Trigonal In4AlSb2As3 from first principles

This crystal was derived from In4AlP2As3 (R3m; itself made from InAs by substitution) by replacing P by Sb.

Method
Structure relaxed by PBE in the program VASP. Relaxed separately: the machine-learned potential PET-OMAD-S and r2SCAN+D3(BJ) (VASP).

Computing times, on virtual CPUs of a shared server
Method | k-points | One run
PBE (VASP) | 7×7×7 | 3.6 min on 4 CPUs
r2SCAN+D3(BJ) (VASP) | 7×7×7 | 5.8 min on 16 CPUs
PET-OMAD-S | n/a | under 1 s on 1 CPU
One run is the wall time to compute the 10-atom cell from scratch, at fixed geometry with those k-points, plus any analysis of its bands, orbitals and charges, which differs between methods.

Structure
{"space_group": "R3m (No. 160, hexagonal axes)", "abc_angstrom": [4.446, 4.446, 54.409], "angles": [90, 90, 120], "sites": [["Al", "3a", 0, 0, 0.447], ["Sb", "3a", 0, 0, 0.6012], ["Sb", "3a", 0, 0, 0.7964], ["As", "3a", 0, 0, 0.0029], ["As", "3a", 0, 0, 0.1984], ["As", "3a", 0, 0, 0.4014], ["In", "3a", 0, 0, 0.6538], ["In", "3a", 0, 0, 0.2475], ["In", "3a", 0, 0, 0.8492], ["In", "3a", 0, 0, 0.0522]]}

Al has 1 As at 2.48 and 3 Sb at 2.71 Å.

Stability
At 0 K, PET-OMAD-S finds no imaginary vibration in a supercell of 40 atoms.

Properties
Method | Formation energy (eV/atom) | Volume per atom (Å³) | Bulk modulus (GPa)
PBE | −0.198 | 31.05 | n/a
PET-OMAD-S | −0.154 | 29.61 | 50
r2SCAN+D3(BJ) | n/a | 29.54 | n/a

It has no band gap in PBE.